Computed properties of ZrNbCN (Pmm2)

This crystal was modelled from Nb2CN (Pmm2; itself made from NbN by substitution) by making a 1 + 1 superlattice of Nb and Ta (001) planes ({10-10} on the underlying hexagonal axes), then replacing Ta by Zr.

Method
We optimised the atoms and lattice with plane-wave PBE, keeping the symmetry. For comparison we relaxed it with the machine-learned potential PET-OMat-S and r2SCAN.

Computing times, on virtual CPUs of a shared Intel Xeon (Granite Rapids) server
Method | k-points | One run
PBE | 14×14×8 | 2.3 min on 1 CPU
r2SCAN | 14×14×8 | 93 s on 1 CPU
PET-OMat-S | n/a | under 1 s on 1 CPU
One run is the wall time to compute the 4-atom cell from scratch, at fixed geometry with those k-points, plus any analysis of its bands, orbitals and charges, which differs between methods.

The density of states is a broadened average over interpolated bands, and can be 20% or more from the value at the Fermi level itself. The formation energy's elemental references include diamond-cubic C. The Fermi velocity is from interpolated bands, which at times puts it 10 to 20% too low.

Properties
Property | Method and value
Formation energy (eV/atom) | PBE gives −0.644, PET-OMat-S gives −0.666, r2SCAN gives −0.772
Volume per atom (Å³) | PBE gives 12.13, PET-OMat-S gives 12.20, r2SCAN gives 12.06
Bulk modulus (GPa) | PET-OMat-S gives 224
Density of states at E_F (states/eV per atom) | PBE gives 0.78, r2SCAN gives 0.69
Mean Fermi velocity (10⁵ m/s) | PBE gives 3.0, r2SCAN gives 3.2

It has no band gap in PBE, and the states at the Fermi level are mainly Nb d and Zr d.

Stability
At 0 K, PET-OMat-S finds no imaginary vibration in a supercell of 32 atoms.

Structure
{"space_group": "Pmm2 (No. 25)", "abc_angstrom": [2.891, 3.11, 5.396], "angles": [90, 90, 90], "sites": [["C", "1a", 0, 0, 0.1482], ["N", "1b", 0, 0.5, 0.6807], ["Zr", "1d", 0.5, 0.5, 0.3305], ["Nb", "1c", 0.5, 0, 0.8405]]}